Relaxed structures: Li5NbO5

In Li5NbO5, every Nb atom was replaced by V or Ta. Each began in the structure of Li5NbO5, and the atoms and the lattice relaxed within its symmetry.

Li5NbO5 (C2/m), relaxed in HSE06 (our DFT code):
{"group": "C2/m", "cell": {"a": 9.681, "b": 3.993, "c": 5.774, "beta": 108.81}, "sites": [["Li", "2a", 0, 0, 0], ["Li", "4i", 0.1917, 0.5, 0.3627], ["Li", "4i", 0.214, 0.5, 0.8448], ["Nb", "2c", 0, 0, 0.5], ["O", "2d", 0, 0.5, 0.5], ["O", "4i", 0.1449, 0, 0.3261], ["O", "4i", 0.157, 0, 0.8164]]}

Li5NbO5 (C2/m), relaxed in r2SCAN (our DFT code):
{"group": "C2/m", "cell": {"a": 9.672, "b": 4.01, "c": 5.787, "beta": 108.76}, "sites": [["Li", "2a", 0, 0, 0], ["Li", "4i", 0.1909, 0.5, 0.3616], ["Li", "4i", 0.2125, 0.5, 0.8445], ["Nb", "2c", 0, 0, 0.5], ["O", "2d", 0, 0.5, 0.5], ["O", "4i", 0.1462, 0, 0.3263], ["O", "4i", 0.1576, 0, 0.818]]}

Li5NbO5 (C2/m), relaxed in vdW-DF2 (VASP):
{"group": "C2/m", "cell": {"a": 9.918, "b": 4.063, "c": 5.899, "beta": 108.9}, "sites": [["Li", "2a", 0, 0, 0], ["Li", "4i", 0.1927, 0.5, 0.3613], ["Li", "4i", 0.2176, 0.5, 0.8486], ["Nb", "2c", 0, 0, 0.5], ["O", "2d", 0, 0.5, 0.5], ["O", "4i", 0.145, 0, 0.3245], ["O", "4i", 0.1582, 0, 0.8172]]}

Li5NbO5 (C2/m), relaxed in r2SCAN+D3(BJ)-ATM (our DFT code):
{"group": "C2/m", "cell": {"a": 9.621, "b": 4.001, "c": 5.763, "beta": 108.75}, "sites": [["Li", "2a", 0, 0, 0], ["Li", "4i", 0.1905, 0.5, 0.3607], ["Li", "4i", 0.2116, 0.5, 0.8443], ["Nb", "2c", 0, 0, 0.5], ["O", "2d", 0, 0.5, 0.5], ["O", "4i", 0.1468, 0, 0.326], ["O", "4i", 0.1579, 0, 0.819]]}

Li5NbO5 (C2/m), relaxed in CAM-B3LYP (our DFT code):
{"group": "C2/m", "cell": {"a": 9.685, "b": 3.981, "c": 5.765, "beta": 108.81}, "sites": [["Li", "2a", 0, 0, 0], ["Li", "4i", 0.1928, 0.5, 0.3623], ["Li", "4i", 0.2168, 0.5, 0.8475], ["Nb", "2c", 0, 0, 0.5], ["O", "2d", 0, 0.5, 0.5], ["O", "4i", 0.145, 0, 0.3257], ["O", "4i", 0.1573, 0, 0.8166]]}

Li5NbO5 (C2/m), relaxed in vdW-DF-cx (SIESTA):
{"group": "C2/m", "cell": {"a": 9.743, "b": 4.048, "c": 5.842, "beta": 108.73}, "sites": [["Li", "2a", 0, 0, 0], ["Li", "4i", 0.1878, 0.5, 0.3592], ["Li", "4i", 0.2073, 0.5, 0.8413], ["Nb", "2c", 0, 0, 0.5], ["O", "2d", 0, 0.5, 0.5], ["O", "4i", 0.1461, 0, 0.3276], ["O", "4i", 0.1567, 0, 0.8173]]}

Li5VO5 (C2/m), unstable to distortion according to a learned potential, relaxed in PBEsol (our DFT code):
{"group": "C2/m", "cell": {"a": 9.315, "b": 3.87, "c": 5.598, "beta": 108.69}, "sites": [["Li", "2a", 0, 0, 0], ["Li", "4i", 0.1855, 0.5, 0.3646], ["Li", "4i", 0.2026, 0.5, 0.8321], ["O", "2d", 0, 0.5, 0.5], ["O", "4i", 0.1425, 0, 0.3308], ["O", "4i", 0.1535, 0, 0.8105], ["V", "2c", 0, 0, 0.5]]}

Li5VO5 (C2/m), unstable to distortion according to a learned potential, relaxed in r2SCAN (our DFT code):
{"group": "C2/m", "cell": {"a": 9.323, "b": 3.873, "c": 5.603, "beta": 108.72}, "sites": [["Li", "2a", 0, 0, 0], ["Li", "4i", 0.1856, 0.5, 0.3645], ["Li", "4i", 0.2034, 0.5, 0.8327], ["O", "2d", 0, 0.5, 0.5], ["O", "4i", 0.1423, 0, 0.331], ["O", "4i", 0.1535, 0, 0.8102], ["V", "2c", 0, 0, 0.5]]}

Li5VO5 (C2/m), unstable to distortion according to a learned potential, relaxed in vdW-DF2 (VASP):
{"group": "C2/m", "cell": {"a": 9.569, "b": 3.931, "c": 5.725, "beta": 108.81}, "sites": [["Li", "2a", 0, 0, 0], ["Li", "4i", 0.1872, 0.5, 0.3652], ["Li", "4i", 0.2077, 0.5, 0.8373], ["O", "2d", 0, 0.5, 0.5], ["O", "4i", 0.1421, 0, 0.3288], ["O", "4i", 0.1541, 0, 0.811], ["V", "2c", 0, 0, 0.5]]}

Li5VO5 (C2/m), unstable to distortion according to a learned potential, relaxed in r2SCAN+D3(BJ)-ATM (our DFT code):
{"group": "C2/m", "cell": {"a": 9.281, "b": 3.862, "c": 5.578, "beta": 108.7}, "sites": [["Li", "2a", 0, 0, 0], ["Li", "4i", 0.1854, 0.5, 0.3636], ["Li", "4i", 0.2029, 0.5, 0.833], ["O", "2d", 0, 0.5, 0.5], ["O", "4i", 0.1428, 0, 0.3307], ["O", "4i", 0.1538, 0, 0.8113], ["V", "2c", 0, 0, 0.5]]}

Li5VO5 (C2/m), unstable to distortion according to a learned potential, relaxed in CAM-B3LYP (our DFT code):
{"group": "C2/m", "cell": {"a": 9.295, "b": 3.848, "c": 5.569, "beta": 108.84}, "sites": [["Li", "2a", 0, 0, 0], ["Li", "4i", 0.1862, 0.5, 0.3661], ["Li", "4i", 0.2059, 0.5, 0.8337], ["O", "2d", 0, 0.5, 0.5], ["O", "4i", 0.1409, 0, 0.3308], ["O", "4i", 0.1528, 0, 0.8081], ["V", "2c", 0, 0, 0.5]]}

Li5VO5 (C2/m), unstable to distortion according to a learned potential, relaxed in vdW-DF-cx (SIESTA):
{"group": "C2/m", "cell": {"a": 9.4, "b": 3.924, "c": 5.659, "beta": 108.67}, "sites": [["Li", "2a", 0, 0, 0], ["Li", "4i", 0.1828, 0.5, 0.361], ["Li", "4i", 0.199, 0.5, 0.8305], ["O", "2d", 0, 0.5, 0.5], ["O", "4i", 0.1422, 0, 0.3325], ["O", "4i", 0.153, 0, 0.8096], ["V", "2c", 0, 0, 0.5]]}

Li5TaO5 (C2/m), relaxed in HSE06 (our DFT code):
{"group": "C2/m", "cell": {"a": 9.728, "b": 3.984, "c": 5.789, "beta": 108.69}, "sites": [["Li", "2a", 0, 0, 0], ["Li", "4i", 0.1928, 0.5, 0.3618], ["Li", "4i", 0.216, 0.5, 0.8471], ["O", "2d", 0, 0.5, 0.5], ["O", "4i", 0.1449, 0, 0.326], ["O", "4i", 0.1566, 0, 0.8167], ["Ta", "2c", 0, 0, 0.5]]}

Li5TaO5 (C2/m), relaxed in r2SCAN (our DFT code):
{"group": "C2/m", "cell": {"a": 9.708, "b": 3.993, "c": 5.794, "beta": 108.64}, "sites": [["Li", "2a", 0, 0, 0], ["Li", "4i", 0.1919, 0.5, 0.3608], ["Li", "4i", 0.2144, 0.5, 0.8465], ["O", "2d", 0, 0.5, 0.5], ["O", "4i", 0.1459, 0, 0.3265], ["O", "4i", 0.1568, 0, 0.8177], ["Ta", "2c", 0, 0, 0.5]]}

Li5TaO5 (C2/m), relaxed in vdW-DF2 (VASP):
{"group": "C2/m", "cell": {"a": 9.967, "b": 4.053, "c": 5.912, "beta": 108.77}, "sites": [["Li", "2a", 0, 0, 0], ["Li", "4i", 0.1938, 0.5, 0.3601], ["Li", "4i", 0.2195, 0.5, 0.8507], ["O", "2d", 0, 0.5, 0.5], ["O", "4i", 0.1448, 0, 0.3245], ["O", "4i", 0.1577, 0, 0.8172], ["Ta", "2c", 0, 0, 0.5]]}

Li5TaO5 (C2/m), relaxed in r2SCAN+D3(BJ)-ATM (our DFT code):
{"group": "C2/m", "cell": {"a": 9.657, "b": 3.985, "c": 5.77, "beta": 108.62}, "sites": [["Li", "2a", 0, 0, 0], ["Li", "4i", 0.1915, 0.5, 0.3599], ["Li", "4i", 0.2135, 0.5, 0.8463], ["O", "2d", 0, 0.5, 0.5], ["O", "4i", 0.1465, 0, 0.3262], ["O", "4i", 0.1572, 0, 0.8187], ["Ta", "2c", 0, 0, 0.5]]}

Li5TaO5 (C2/m), relaxed in CAM-B3LYP (our DFT code):
{"group": "C2/m", "cell": {"a": 9.731, "b": 3.973, "c": 5.78, "beta": 108.68}, "sites": [["Li", "2a", 0, 0, 0], ["Li", "4i", 0.194, 0.5, 0.3614], ["Li", "4i", 0.2186, 0.5, 0.8496], ["O", "2d", 0, 0.5, 0.5], ["O", "4i", 0.1449, 0, 0.3256], ["O", "4i", 0.1569, 0, 0.8168], ["Ta", "2c", 0, 0, 0.5]]}

Li5TaO5 (C2/m), relaxed in vdW-DF-cx (SIESTA):
{"group": "C2/m", "cell": {"a": 9.783, "b": 4.03, "c": 5.85, "beta": 108.61}, "sites": [["Li", "2a", 0, 0, 0], ["Li", "4i", 0.1888, 0.5, 0.3583], ["Li", "4i", 0.2093, 0.5, 0.8434], ["O", "2d", 0, 0.5, 0.5], ["O", "4i", 0.1456, 0, 0.3277], ["O", "4i", 0.1558, 0, 0.8168], ["Ta", "2c", 0, 0, 0.5]]}

Li5VO5 (C2/m), held on the lattice of Li5NbO5, relaxed in HSE06 (our DFT code):
{"group": "C2/m", "cell": {"a": 9.68, "b": 3.993, "c": 5.774, "beta": 108.81}, "sites": [["Li", "2a", 0, 0, 0], ["Li", "4i", 0.1858, 0.5, 0.3728], ["Li", "4i", 0.2022, 0.5, 0.8209], ["O", "2d", 0, 0.5, 0.5], ["O", "4i", 0.1374, 0, 0.3341], ["O", "4i", 0.1486, 0, 0.7973], ["V", "2c", 0, 0, 0.5]]}

Li5VO5 (C2/m), held on the lattice of Li5NbO5, relaxed in PBEsol (our DFT code):
{"group": "C2/m", "cell": {"a": 9.648, "b": 4.008, "c": 5.776, "beta": 108.75}, "sites": [["Li", "2a", 0, 0, 0], ["Li", "4i", 0.1854, 0.5, 0.3715], ["Li", "4i", 0.2025, 0.5, 0.824], ["O", "2d", 0, 0.5, 0.5], ["O", "4i", 0.1391, 0, 0.3336], ["O", "4i", 0.1502, 0, 0.8009], ["V", "2c", 0, 0, 0.5]]}

Li5VO5 (C2/m), held on the lattice of Li5NbO5, relaxed in r2SCAN (our DFT code):
{"group": "C2/m", "cell": {"a": 9.672, "b": 4.01, "c": 5.787, "beta": 108.76}, "sites": [["Li", "2a", 0, 0, 0], ["Li", "4i", 0.1856, 0.5, 0.3714], ["Li", "4i", 0.2032, 0.5, 0.8245], ["O", "2d", 0, 0.5, 0.5], ["O", "4i", 0.1389, 0, 0.3339], ["O", "4i", 0.15, 0, 0.8005], ["V", "2c", 0, 0, 0.5]]}

Li5VO5 (C2/m), held on the lattice of Li5NbO5, relaxed in vdW-DF2 (VASP):
{"group": "C2/m", "cell": {"a": 9.919, "b": 4.063, "c": 5.899, "beta": 108.9}, "sites": [["Li", "2a", 0, 0, 0], ["Li", "4i", 0.1869, 0.5, 0.3723], ["Li", "4i", 0.2096, 0.5, 0.8332], ["O", "2d", 0, 0.5, 0.5], ["O", "4i", 0.1389, 0, 0.3313], ["O", "4i", 0.1514, 0, 0.8028], ["V", "2c", 0, 0, 0.5]]}

Li5VO5 (C2/m), held on the lattice of Li5NbO5, relaxed in r2SCAN+D3(BJ)-ATM (our DFT code):
{"group": "C2/m", "cell": {"a": 9.62, "b": 4.001, "c": 5.763, "beta": 108.75}, "sites": [["Li", "2a", 0, 0, 0], ["Li", "4i", 0.1854, 0.5, 0.3707], ["Li", "4i", 0.2034, 0.5, 0.8259], ["O", "2d", 0, 0.5, 0.5], ["O", "4i", 0.1393, 0, 0.3335], ["O", "4i", 0.1506, 0, 0.8018], ["V", "2c", 0, 0, 0.5]]}

Li5VO5 (C2/m), held on the lattice of Li5NbO5, relaxed in CAM-B3LYP (our DFT code):
{"group": "C2/m", "cell": {"a": 9.685, "b": 3.981, "c": 5.765, "beta": 108.81}, "sites": [["Li", "2a", 0, 0, 0], ["Li", "4i", 0.1863, 0.5, 0.3737], ["Li", "4i", 0.2048, 0.5, 0.8231], ["O", "2d", 0, 0.5, 0.5], ["O", "4i", 0.1374, 0, 0.3337], ["O", "4i", 0.1484, 0, 0.7969], ["V", "2c", 0, 0, 0.5]]}

Li5VO5 (C2/m), held on the lattice of Li5NbO5, relaxed in vdW-DF-cx (SIESTA):
{"group": "C2/m", "cell": {"a": 9.743, "b": 4.048, "c": 5.841, "beta": 108.73}, "sites": [["Li", "2a", 0, 0, 0], ["Li", "4i", 0.1827, 0.5, 0.3676], ["Li", "4i", 0.199, 0.5, 0.8233], ["O", "2d", 0, 0.5, 0.5], ["O", "4i", 0.1384, 0, 0.335], ["O", "4i", 0.1497, 0, 0.8001], ["V", "2c", 0, 0, 0.5]]}
